Relaxed structures: Ca5ZnO6

Biaxial strain was applied to Ca5ZnO6 in the (0001) plane. Positive strain is tensile. Indices refer to the conventional cell of the ordered crystal (P-6m2). The atoms and the rest of the lattice relaxed, so that the only stress is the imposed one.

Ca5ZnO6 (P-6m2), -1.5% biaxial strain in the (0001) plane, relaxed in r2SCAN (VASP):
{"group": "P-6m2", "cell": {"a": 3.889, "c": 14.109}, "sites": [["Ca", "1c", "1/3", "2/3", 0], ["Ca", "2g", 0, 0, 0.1719], ["Ca", "2h", "1/3", "2/3", 0.3436], ["O", "1a", 0, 0, 0], ["O", "1d", "1/3", "2/3", 0.5], ["O", "2g", 0, 0, 0.3465], ["O", "2h", "1/3", "2/3", 0.1708], ["Zn", "1b", 0, 0, 0.5]]}

Ca5ZnO6 (P-6m2), -1.5% biaxial strain in the (0001) plane, relaxed in PBE (Quantum ESPRESSO):
{"group": "P-6m2", "cell": {"a": 3.9, "c": 14.23}, "sites": [["Ca", "1c", "1/3", "2/3", 0], ["Ca", "2g", 0, 0, 0.1714], ["Ca", "2h", "1/3", "2/3", 0.3437], ["O", "1a", 0, 0, 0], ["O", "1d", "1/3", "2/3", 0.5], ["O", "2g", 0, 0, 0.3451], ["O", "2h", "1/3", "2/3", 0.1706], ["Zn", "1b", 0, 0, 0.5]]}

Ca5ZnO6 (P-6m2), +1.5% biaxial strain in the (0001) plane, relaxed in r2SCAN (VASP):
{"group": "P-6m2", "cell": {"a": 4.008, "c": 13.885}, "sites": [["Ca", "1c", "1/3", "2/3", 0], ["Ca", "2g", 0, 0, 0.1722], ["Ca", "2h", "1/3", "2/3", 0.3437], ["O", "1a", 0, 0, 0], ["O", "1d", "1/3", "2/3", 0.5], ["O", "2g", 0, 0, 0.3476], ["O", "2h", "1/3", "2/3", 0.1708], ["Zn", "1b", 0, 0, 0.5]]}

Ca5ZnO6 (P-6m2), +1.5% biaxial strain in the (0001) plane, relaxed in PBE (Quantum ESPRESSO):
{"group": "P-6m2", "cell": {"a": 4.018, "c": 13.975}, "sites": [["Ca", "1c", "1/3", "2/3", 0], ["Ca", "2g", 0, 0, 0.1717], ["Ca", "2h", "1/3", "2/3", 0.3438], ["O", "1a", 0, 0, 0], ["O", "1d", "1/3", "2/3", 0.5], ["O", "2g", 0, 0, 0.3463], ["O", "2h", "1/3", "2/3", 0.1706], ["Zn", "1b", 0, 0, 0.5]]}

Ca5ZnO6 (P-6m2), +3% biaxial strain in the (0001) plane, relaxed in r2SCAN (VASP):
{"group": "P-6m2", "cell": {"a": 4.067, "c": 13.783}, "sites": [["Ca", "1c", "1/3", "2/3", 0], ["Ca", "2g", 0, 0, 0.1724], ["Ca", "2h", "1/3", "2/3", 0.3437], ["O", "1a", 0, 0, 0], ["O", "1d", "1/3", "2/3", 0.5], ["O", "2g", 0, 0, 0.3481], ["O", "2h", "1/3", "2/3", 0.1708], ["Zn", "1b", 0, 0, 0.5]]}

Ca5ZnO6 (P-6m2), +3% biaxial strain in the (0001) plane, relaxed in PBE (Quantum ESPRESSO):
{"group": "P-6m2", "cell": {"a": 4.078, "c": 13.86}, "sites": [["Ca", "1c", "1/3", "2/3", 0], ["Ca", "2g", 0, 0, 0.1719], ["Ca", "2h", "1/3", "2/3", 0.3438], ["O", "1a", 0, 0, 0], ["O", "1d", "1/3", "2/3", 0.5], ["O", "2g", 0, 0, 0.3468], ["O", "2h", "1/3", "2/3", 0.1706], ["Zn", "1b", 0, 0, 0.5]]}

Ca5ZnO6 (P-6m2), +3% biaxial strain in the (0001) plane, other dimensions held, relaxed in r2SCAN (VASP):
{"group": "P-6m2", "cell": {"a": 4.067, "c": 13.994}, "sites": [["Ca", "1c", "1/3", "2/3", 0], ["Ca", "2g", 0, 0, 0.1724], ["Ca", "2h", "1/3", "2/3", 0.3445], ["O", "1a", 0, 0, 0], ["O", "1d", "1/3", "2/3", 0.5], ["O", "2g", 0, 0, 0.3484], ["O", "2h", "1/3", "2/3", 0.171], ["Zn", "1b", 0, 0, 0.5]]}

Ca5ZnO6 (P-6m2), +3% biaxial strain in the (0001) plane, other dimensions held, relaxed in PBE (Quantum ESPRESSO):
{"group": "P-6m2", "cell": {"a": 4.078, "c": 14.091}, "sites": [["Ca", "1c", "1/3", "2/3", 0], ["Ca", "2g", 0, 0, 0.1718], ["Ca", "2h", "1/3", "2/3", 0.3447], ["O", "1a", 0, 0, 0], ["O", "1d", "1/3", "2/3", 0.5], ["O", "2g", 0, 0, 0.3472], ["O", "2h", "1/3", "2/3", 0.1707], ["Zn", "1b", 0, 0, 0.5]]}
